Relaxed structures: MgPb2SnTe4

One point defect at a time was put into MgPb2SnTe4: Pb vacancy (site 2 of 2); Mg interstitial. The perfect cell has 32 atoms. Its lattice was held, and the atoms relaxed.

A neutral Pb vacancy (site 2 of 2) in MgPb2SnTe4 (P2/m), 32-atom cell, relaxed in r2SCAN:
{"group": "C2/m", "cell": {"a": 15.519, "b": 17.949, "c": 9.01, "beta": 125.03}, "sites": [["Mg", "2c", 0, 0, 0.5], ["Mg", "2d", 0, 0.5, 0.5], ["Mg", "4h", 0, 0.2428, 0.5], ["Pb", "2b", 0, 0.5, 0], ["Pb", "4g", 0, 0.2453, 0], ["Pb", "8j", 0.2467, 0.1234, 0.0014], ["Sn", "8j", 0.2487, 0.1241, 0.4947], ["Te", "4i", 0.2311, 0.5, 0.7229], ["Te", "4i", 0.2398, 0, 0.7325], ["Te", "8j", 0.003, 0.3735, 0.2686], ["Te", "8j", 0.006, 0.1267, 0.2779], ["Te", "8j", 0.2416, 0.2508, 0.7353]]}

A neutral Pb vacancy (site 2 of 2) in MgPb2SnTe4 (P2/m), 32-atom cell, relaxed in PBEsol:
{"group": "C2/m", "cell": {"a": 15.319, "b": 17.751, "c": 8.89, "beta": 124.97}, "sites": [["Mg", "2c", 0, 0, 0.5], ["Mg", "2d", 0, 0.5, 0.5], ["Mg", "4h", 0, 0.2437, 0.5], ["Pb", "2b", 0, 0.5, 0], ["Pb", "4g", 0, 0.2456, 0], ["Pb", "8j", 0.2464, 0.1236, 0.0005], ["Sn", "8j", 0.2493, 0.1243, 0.4957], ["Te", "4i", 0.232, 0.5, 0.7242], ["Te", "4i", 0.2404, 0, 0.7332], ["Te", "8j", 0.0028, 0.3732, 0.2682], ["Te", "8j", 0.0059, 0.1266, 0.277], ["Te", "8j", 0.242, 0.2504, 0.7358]]}

A neutral Mg interstitial in MgPb2SnTe4 (P2/m), 32-atom cell, relaxed in r2SCAN:
33
Lattice="5.1737 0 7.377 -7.7597 8.9743 0.0013 -7.7597 -8.9743 0.0013" pbc="T T T"
Pb -7.835 -4.487 0.034
Pb -15.474 0.016 0.018
Pb -7.715 -0.016 0.016
Pb -3.954 -2.159 0.063
Pb -11.713 2.159 0.065
Mg -4.959 4.487 0.878
Te -6.521 2.273 1.911
Te -6.521 6.701 1.911
Te -6.56 -6.722 1.968
Te -2.606 -4.487 2.01
Te -6.56 -2.252 1.968
Te -2.437 -0.052 2.071
Te -10.197 0.052 2.073
Te -2.429 4.487 2.092
Mg -1.245 -2.373 3.64
Sn -12.933 0.01 3.632
Sn -5.173 -0.01 3.63
Mg -9.005 2.373 3.641
Mg -9.095 -2.261 3.745
Mg -1.335 2.261 3.744
Sn -5.243 -4.487 3.771
Sn -5.209 4.487 4.003
Te -0.121 -0.066 5.256
Te -7.881 0.066 5.257
Te -3.781 -6.73 5.385
Te -3.781 -2.245 5.385
Te -3.859 2.181 5.44
Te -7.831 4.487 5.418
Te -0.123 4.487 5.4
Te -3.859 6.794 5.44
Pb -6.276 -1.772 7.225
Pb 1.484 1.772 7.224
Pb -2.884 4.487 7.322

A neutral Mg interstitial in MgPb2SnTe4 (P2/m), 32-atom cell, relaxed in PBEsol:
33
Lattice="5.1017 0 7.28 -7.6596 8.8754 0.0068 -7.6596 -8.8754 0.0068" pbc="T T T"
Pb -7.734 -4.438 0.024
Pb -15.266 0.026 0.029
Pb -7.606 -0.026 0.022
Pb -3.894 -2.127 0.055
Pb -11.553 2.127 0.062
Mg -4.901 4.438 0.838
Te -6.436 2.247 1.903
Te -6.436 6.629 1.903
Te -6.484 -6.631 1.954
Te -2.603 -4.438 1.98
Te -6.484 -2.245 1.954
Te -2.4 -0.061 2.051
Te -10.059 0.061 2.058
Te -2.411 4.438 2.078
Mg -1.232 -2.373 3.599
Sn -12.768 0.021 3.585
Sn -5.108 -0.021 3.578
Mg -8.892 2.373 3.606
Sn -5.178 -4.438 3.727
Mg -8.98 -2.219 3.703
Mg -1.32 2.219 3.696
Sn -5.123 4.438 3.939
Te -0.115 -0.076 5.189
Te -7.775 0.076 5.196
Te -3.734 -6.661 5.318
Te -3.734 -2.214 5.318
Te -0.142 4.438 5.314
Te -0.069 -4.438 5.386
Te -3.816 2.133 5.38
Te -3.816 6.743 5.38
Pb 1.45 1.76 7.144
Pb -6.209 -1.76 7.151
Pb -2.856 4.438 7.224
